Crystal record: Cu6CrMn2F18 (P-3m1)

The starting structure is that of Li2MnF6 (P-3m1), with the Mn on one of its sites replaced by Cr, and Li replaced by Cu.

Method
VASP relaxed the atoms and the lattice in PBE+U, with PBE PAW potentials (F, Cr_pv, Mn_pv, Cu), a 520 eV cutoff, Gaussian smearing of 0.05 eV, U = 3.7 eV on Cr d, U = 3.9 eV on Mn d and 3×3×5 k-points along the computed cell's own vectors. r2SCAN was run once at that geometry, with no U, from the same starting spins. Its potential for Cr has the 3p shell in the core. The spins are collinear and spin–orbit coupling is left out, so no moment has an orbital part. An atom's moment is the part within a sphere round it, so the atoms' moments needn't add up to the cell's. In a test, such moments on V to Ni lay typically 0.2 to 0.4 μB from measured ordered moments. In a test, a search of spin orders like the one below ended with antiparallel spins for three in four known antiferromagnets, and with parallel ones for seven in eight ferromagnets.

Computing times, on virtual CPUs of a shared Intel Xeon server
Method | k-points | Work | Runs | Total CPU time
PBE+U (VASP) | 3×3×5 | 1 cell of 27 atoms, relaxed | 11 | 12 h
r2SCAN (VASP) | 3×3×5 | 1 cell of 27 atoms, fixed geometry | 1 | 7.4 h
A total includes any relaxation, mostly from another method's geometry, and further runs for band edges, spin states, other properties or references, whose cells and meshes can differ.

A machine-learned potential finds that the relaxed structure, once disturbed, distorts and gains about 21 meV per atom or more. In a metal, r2SCAN tends to overstate moments. The PBE+U formation energy is against the pure elements, each relaxed by the same method but with no U on Cr or Mn. It includes the fitted corrections of Wang et al. (2021) that the Materials Project uses: −0.462 eV for each F, −1.999 eV for each Cr and −1.668 eV for each Mn. In a test on known compounds, such values lay typically 0.05 eV per atom from measured enthalpies, and over 0.18 in one case of ten. It doesn't show whether the crystal is stable against other compounds.

Structure
The crystal is trigonal, P-3m1 (No. 164), with a = 9.213 Å, c = 4.633 Å. These and the sites are of the conventional cell, and the computed one has 27 atoms.

Element | Site | Position | Spin moment in PBE+U (μB) | Spin moment in r2SCAN (μB)
F | 6i | 0.1051, 0.2102, 0.2159 | −0.04 | −0.02
F | 6i | 0.4465, 0.2232, 0.2166 | −0.07 | −0.07
F | 6i | 0.1150, 0.5575, 0.2595 | −0.04 | −0.01
Cr | 1a | 0, 0, 0 | 2.93 | 2.87
Mn | 2d | 2/3, 1/3, 0.4852 | 4.57 | 4.48
Cu | 6g | 0, 0.3449, 0 | −0.60 | −0.62

Results
Net spin moment of the 27-atom cell: PBE+U gives 8.00 μB, r2SCAN gives 8.00 μB
Formation energy: PBE+U gives −2.178 eV/atom
Volume: PBE+U gives 12.61 Å³ per atom

In PBE+U the state given has antiparallel spins that don't cancel, and no gap or one of under 0.1 eV. Its spins started with sizes of 4 μB on Cr, 5 μB on Mn and 1 μB on Cu. The crystal was first relaxed from a start with parallel spins, and two other patterns of signs were then tried at that geometry. The lower lay 48 meV per atom of Cr, Cu or Mn below the first state, so it was relaxed in its turn and is the one given. The first had parallel spins, with a net moment of 18.00 μB for this cell. An order that wasn't tried may lie lower. The relaxation kept the symmetry of the atoms and their starting spins. Any distortions of under 0.02 Å were then averaged out.